Relaxed structures: EuAgSeF

The outermost plane of Se on both faces of a (101) film of EuAgSeF was replaced by S or Te. The film has 24 atoms in its cell. They relaxed, at the in-plane lattice that an earlier step gave it.

A (101) film of EuAgSeF, about 11 Å thick, spin-polarized, relaxed in PBEsol:
24
Lattice="9.9731 0 0 0 4.062 0 0 0 23.7924" pbc="T T F"
Se 7.417 0 6.491
F 4.065 0 7.334
Ag 8.794 2.031 7.304
Eu 5.473 2.031 7.8
Eu 2.141 0 8.695
Ag 8.195 0 9.101
F 3.327 2.031 9.152
Se 0.078 2.031 9.725
Se 5.743 0 10.26
F 2.547 0 11.043
Ag 7.507 2.031 10.963
Eu 3.87 2.031 11.664
Eu 0.313 0 12.128
F 1.636 2.031 12.749
Ag 6.649 0 12.829
Se 8.413 2.031 13.533
Se 4.105 0 14.068
F 0.855 0 14.641
Ag 5.96 2.031 14.691
Eu 2.042 2.031 15.097
Eu 8.683 0 15.992
Ag 5.362 0 16.488
F 0.118 2.031 16.458
Se 6.739 2.031 17.301

A (101) film of EuAgSeF, about 11 Å thick, spin-polarized, relaxed in r2SCAN:
24
Lattice="9.9731 0 0 0 4.062 0 0 0 23.7924" pbc="T T F"
Se 7.434 0 6.344
Ag 8.869 2.031 7.147
F 4.029 0 7.204
Eu 5.434 2.031 7.645
Eu 2.102 0 8.61
Ag 8.2 0 8.968
F 3.319 2.031 9.069
Se 0.053 2.031 9.719
Se 5.765 0 10.207
Ag 7.523 2.031 10.941
F 2.531 0 10.996
Eu 3.839 2.031 11.602
Eu 0.344 0 12.19
F 1.652 2.031 12.797
Ag 6.633 0 12.852
Se 8.39 2.031 13.585
Se 4.129 0 14.074
F 0.864 0 14.723
Ag 5.956 2.031 14.824
Eu 2.081 2.031 15.182
Eu 8.722 0 16.147
Ag 5.287 0 16.646
F 0.154 2.031 16.588
Se 6.722 2.031 17.448

A (101) film of EuAgSeF, about 11 Å thick, with S for the outermost Se, spin-polarized, relaxed in PBEsol:
24
Lattice="9.9731 0 0 0 4.062 0 0 0 23.8087" pbc="T T F"
S 7.343 0 6.69
Ag 8.644 2.031 7.245
F 4.058 0 7.33
Eu 5.481 2.031 7.809
Eu 2.17 0 8.722
Ag 8.243 0 9.133
F 3.351 2.031 9.175
Se 0.084 2.031 9.684
Se 5.743 0 10.279
Ag 7.498 2.031 10.966
F 2.552 0 11.066
Eu 3.88 2.031 11.695
Eu 0.303 0 12.113
F 1.631 2.031 12.743
Ag 6.658 0 12.843
Se 8.412 2.031 13.529
Se 4.099 0 14.125
F 0.832 0 14.633
Ag 5.913 2.031 14.675
Eu 2.013 2.031 15.087
Eu 8.675 0 16
F 0.125 2.031 16.479
Ag 5.512 0 16.564
S 6.812 2.031 17.119

A (101) film of EuAgSeF, about 11 Å thick, with S for the outermost Se, spin-polarized, relaxed in r2SCAN:
24
Lattice="9.9731 0 0 0 4.062 0 0 0 23.8087" pbc="T T F"
S 7.33 0 6.524
Ag 8.69 2.031 7.034
F 4.008 0 7.207
Eu 5.428 2.031 7.66
Eu 2.112 0 8.637
Ag 8.253 0 8.974
F 3.328 2.031 9.093
Se 0.046 2.031 9.696
Se 5.77 0 10.222
Ag 7.519 2.031 10.941
F 2.532 0 11.014
Eu 3.849 2.031 11.624
Eu 0.334 0 12.185
F 1.651 2.031 12.794
Ag 6.637 0 12.867
Se 8.386 2.031 13.587
Se 4.137 0 14.112
F 0.855 0 14.716
Ag 5.903 2.031 14.835
Eu 2.07 2.031 15.171
Eu 8.728 0 16.148
F 0.175 2.031 16.602
Ag 5.466 0 16.775
S 6.825 2.031 17.284

A (101) film of EuAgSeF, about 11 Å thick, with Te for the outermost Se, spin-polarized, relaxed in PBEsol:
24
Lattice="9.9731 0 0 0 4.062 0 0 0 23.8087" pbc="T T F"
Te 7.569 0 6.249
F 4.063 0 7.353
Ag 8.996 2.031 7.367
Eu 5.44 2.031 7.81
Eu 2.081 0 8.672
Ag 8.141 0 9.051
F 3.285 2.031 9.129
Se 0.068 2.031 9.816
Se 5.746 0 10.251
F 2.537 0 11.025
Ag 7.514 2.031 10.967
Eu 3.851 2.031 11.632
Eu 0.332 0 12.177
Ag 6.642 0 12.842
F 1.646 2.031 12.784
Se 8.41 2.031 13.557
Se 4.114 0 13.993
F 0.898 0 14.68
Ag 6.015 2.031 14.758
Eu 2.102 2.031 15.137
Eu 8.716 0 15.999
Ag 5.16 0 16.441
F 0.12 2.031 16.455
Te 6.587 2.031 17.56

A (101) film of EuAgSeF, about 11 Å thick, with Te for the outermost Se, spin-polarized, relaxed in r2SCAN:
24
Lattice="9.9731 0 0 0 4.062 0 0 0 23.8087" pbc="T T F"
Te 7.599 0 6.093
F 4.026 0 7.222
Ag 9.058 2.031 7.234
Eu 5.402 2.031 7.658
Eu 2.053 0 8.597
Ag 8.134 0 8.916
F 3.282 2.031 9.054
Se 0.045 2.031 9.793
Se 5.763 0 10.2
Ag 7.522 2.031 10.944
F 2.524 0 10.985
Eu 3.823 2.031 11.583
Eu 0.359 0 12.226
F 1.659 2.031 12.824
Ag 6.634 0 12.865
Se 8.393 2.031 13.609
Se 4.138 0 14.016
F 0.901 0 14.754
Ag 6.021 2.031 14.893
Eu 2.13 2.031 15.212
Eu 8.754 0 16.151
Ag 5.098 0 16.575
F 0.157 2.031 16.586
Te 6.557 2.031 17.716
